Relaxed structures: GaAlP2

In strained GaAlP2, one P atom in 14 (next to 1 Al and 3 Ga) was replaced by C, Ge or As. All runs used one cell of 28 atoms, in which the atoms and the lattice normal to the strained plane relaxed.

C substituting for P (next to 1 Al and 3 Ga) in GaAlP2 (R3m), under +4.5% of biaxial strain in the (0001) plane ({111} on the underlying cubic axes), 1 in 14, relaxed in PBEsol (VASP):
{"group": "R3", "cell": {"a": 10.664, "c": 18.116}, "sites": [["Al", "3a", 0, 0, 0.1289], ["Al", "9b", 0.0462, 0.238, 0.8112], ["Al", "9b", 0.1411, 0.7143, 0.1468], ["C", "3a", 0, 0, 0.0178], ["Ga", "3a", 0, 0, 0.6456], ["Ga", "9b", 0.051, 0.2374, 0.3116], ["Ga", "9b", 0.1708, 0.7064, 0.6495], ["P", "3a", 0, 0, 0.5151], ["P", "9b", 0.0467, 0.2341, 0.1803], ["P", "9b", 0.0522, 0.2448, 0.6808], ["P", "9b", 0.1411, 0.7202, 0.0161], ["P", "9b", 0.1447, 0.7126, 0.5178]]}

Ge substituting for P (next to 1 Al and 3 Ga) in GaAlP2 (R3m), under +4.5% of biaxial strain in the (0001) plane ({111} on the underlying cubic axes), 1 in 14, spin-polarized, relaxed in PBEsol (VASP):
{"group": "R3", "cell": {"a": 10.664, "c": 18.489}, "sites": [["Al", "3a", 0, 0, 0.1497], ["Al", "9b", 0.0474, 0.2369, 0.8113], ["Al", "9b", 0.1431, 0.7137, 0.1438], ["Ga", "3a", 0, 0, 0.6443], ["Ga", "9b", 0.0451, 0.2373, 0.3116], ["Ga", "9b", 0.1397, 0.7159, 0.6454], ["Ge", "3a", 0, 0, 0.014], ["P", "3a", 0, 0, 0.5159], ["P", "9b", 0.0457, 0.2353, 0.6828], ["P", "9b", 0.0475, 0.2393, 0.1826], ["P", "9b", 0.1418, 0.7105, 0.0154], ["P", "9b", 0.1419, 0.7146, 0.5157]]}

As substituting for P (next to 1 Al and 3 Ga) in GaAlP2 (R3m), under +4.5% of biaxial strain in the (0001) plane ({111} on the underlying cubic axes), 1 in 14, relaxed in PBEsol (VASP):
{"group": "R3", "cell": {"a": 10.664, "c": 18.579}, "sites": [["Al", "3a", 0, 0, 0.1479], ["Al", "9b", 0.048, 0.2381, 0.8114], ["Al", "9b", 0.1433, 0.7144, 0.144], ["As", "3a", 0, 0, 0.0166], ["Ga", "3a", 0, 0, 0.6441], ["Ga", "9b", 0.0468, 0.2383, 0.3108], ["Ga", "9b", 0.1378, 0.7158, 0.6431], ["P", "3a", 0, 0, 0.5162], ["P", "9b", 0.0467, 0.2365, 0.6837], ["P", "9b", 0.0478, 0.239, 0.1834], ["P", "9b", 0.1422, 0.7148, 0.5156], ["P", "9b", 0.1431, 0.7129, 0.0164]]}
